Computed properties of Ni3AgCu2Sn2 (Pmm2)

The starting structure is that of Cu3Sn (Pmmn), with 1/2 of the Cu replaced by Ni and 1/6 of the Cu replaced by Ag in one ordered arrangement.

How was it computed?
The geometry is from PBE (VASP, 500 eV cutoff) under symmetry constraints. Values from the machine-learned potential PET-OMat-S follow a separate relaxation.

Computing times, on virtual CPUs of a shared server
Method | k-points | One run
PBE (VASP) | 9×7×9 | 3.4 min on 4 CPUs
PET-OMat-S | n/a | under 1 s on 1 CPU
One run is the wall time to compute the 8-atom cell from scratch, at fixed geometry with those k-points, plus any analysis of its bands, orbitals and charges, which differs between methods.

The density of states is a broadened average over interpolated bands, and can be 20% or more from the value at the Fermi level itself. The properties listed below are for a state with no moment on Ni.

Where are the atoms?
data_Ni3AgCu2Sn2
_symmetry_space_group_name_H-M 'Pmm2'
_symmetry_Int_Tables_number 25
_cell_length_a 4.355
_cell_length_b 5.72
_cell_length_c 4.661
_cell_angle_alpha 90
_cell_angle_beta 90
_cell_angle_gamma 90
loop_
_atom_site_label
_atom_site_fract_x
_atom_site_fract_y
_atom_site_fract_z
Ni1 0 0.2682 0.1679
Ni2 0 0.5 0.6793
Cu1 0.5 0.2696 0.8286
Ag1 0.5 0 0.3
Sn1 0.5 0.5 0.329
Sn2 0 0 0.6987

What does the calculation predict?
Method | Formation energy (eV/atom) | Volume per atom (Å³) | Bulk modulus (GPa) | Density of states at E_F (states/eV per atom)
PBE | −0.031 | 14.51 | n/a | 0.58
PET-OMat-S | −0.033 | 14.39 | 125 | n/a

It has no band gap in PBE, and the states at the Fermi level are mainly Ni d.

What is known of its stability?
At 0 K, PET-OMat-S finds no imaginary vibration in a supercell of 64 atoms.